Relaxed structures: Co5Ni2Al7

One point defect at a time was put into Co5Ni2Al7: Ni-on-Al antisite (next to 6 Al, 6 Co and 2 Ni); Co-on-Ni antisite. The perfect cell has 28 atoms. Its lattice was held, and the atoms relaxed.

Co5Ni2Al7 (C2/m), spin-polarized, relaxed in r2SCAN:
{"group": "C2/m", "cell": {"a": 12.074, "b": 4.027, "c": 8.545, "beta": 128.94}, "sites": [["Al", "2d", 0, 0.5, 0.5], ["Al", "4i", 0.073, 0, 0.7901], ["Al", "4i", 0.1407, 0.5, 0.0679], ["Al", "4i", 0.2119, 0, 0.3533], ["Co", "2a", 0, 0, 0], ["Co", "4i", 0.0725, 0.5, 0.2887], ["Co", "4i", 0.2138, 0.5, 0.8552], ["Ni", "4i", 0.1433, 0, 0.5717]]}

Co5Ni2Al7 (C2/m), spin-polarized, relaxed in PBEsol:
{"group": "C2/m", "cell": {"a": 12.185, "b": 3.979, "c": 8.468, "beta": 128.93}, "sites": [["Al", "2d", 0, 0.5, 0.5], ["Al", "4i", 0.0732, 0, 0.7884], ["Al", "4i", 0.1412, 0.5, 0.0695], ["Al", "4i", 0.212, 0, 0.355], ["Co", "2a", 0, 0, 0], ["Co", "4i", 0.0689, 0.5, 0.2862], ["Co", "4i", 0.2146, 0.5, 0.8558], ["Ni", "4i", 0.1458, 0, 0.5727]]}
